Relaxed structures: Pb4SSe3

One point defect at a time was put into Pb4SSe3: S vacancy; Se-on-Pb antisite (site 3 of 3); S-on-Se antisite (site 1 of 2). The perfect cell has 32 atoms. Its lattice was held, and the atoms relaxed.

A neutral S vacancy in Pb4SSe3 (Pmmm), 32-atom cell, relaxed in PBEsol:
{"group": "Fmmm", "cell": {"a": 12.148, "b": 17.096, "c": 17.105}, "sites": [["Pb", "8d", 0.25, 0, 0.25], ["Pb", "8e", 0.25, 0.25, 0], ["Pb", "8f", 0.25, 0.25, 0.25], ["Pb", "8g", 0.2488, 0, 0], ["Pb", "16m", 0, 0.1238, 0.1187], ["Pb", "16m", 0, 0.1248, 0.3786], ["S", "4b", 0, 0, 0.5], ["S", "8h", 0, 0.2495, 0.5], ["Se", "8c", 0, 0.25, 0.25], ["Se", "8i", 0, 0, 0.2489], ["Se", "32p", 0.2499, 0.125, 0.1246]]}

A neutral Se-on-Pb antisite (site 3 of 3) in Pb4SSe3 (Pmmm), 32-atom cell, relaxed in PBEsol:
{"group": "Fmmm", "cell": {"a": 12.148, "b": 17.096, "c": 17.105}, "sites": [["Pb", "4a", 0, 0, 0], ["Pb", "8c", 0, 0.25, 0.25], ["Pb", "8h", 0, 0.2499, 0.5], ["Pb", "8i", 0, 0, 0.2501], ["Pb", "32p", 0.2499, 0.125, 0.3711], ["S", "8d", 0.25, 0, 0.25], ["S", "8f", 0.25, 0.25, 0.25], ["Se", "4b", 0, 0, 0.5], ["Se", "8e", 0.25, 0.25, 0], ["Se", "8g", 0.2447, 0, 0.5], ["Se", "16m", 0, 0.1221, 0.3776], ["Se", "16m", 0, 0.125, 0.1254]]}

A neutral S-on-Se antisite (site 1 of 2) in Pb4SSe3 (Pmmm), 32-atom cell, relaxed in PBEsol:
{"group": "Fmm2", "cell": {"a": 12.148, "b": 17.096, "c": 17.105}, "sites": [["Pb", "8b", 0.25, 0.25, 0.0039], ["Pb", "8b", 0.25, 0.25, 0.246], ["Pb", "8c", 0, 0.1229, 0.3771], ["Pb", "8c", 0, 0.1232, 0.6232], ["Pb", "8c", 0, 0.125, 0.125], ["Pb", "8c", 0, 0.125, 0.875], ["Pb", "8d", 0.2463, 0, 0.5038], ["Pb", "8d", 0.25, 0, 0.246], ["S", "4a", 0, 0, 0.5008], ["S", "16e", 0.2496, 0.1248, 0.6248], ["Se", "4a", 0, 0, 0.0004], ["Se", "4a", 0, 0, 0.2498], ["Se", "4a", 0, 0, 0.7495], ["Se", "8c", 0, 0.2498, 0.5003], ["Se", "8c", 0, 0.2499, 0.2497], ["Se", "16e", 0.2498, 0.1249, 0.3751]]}
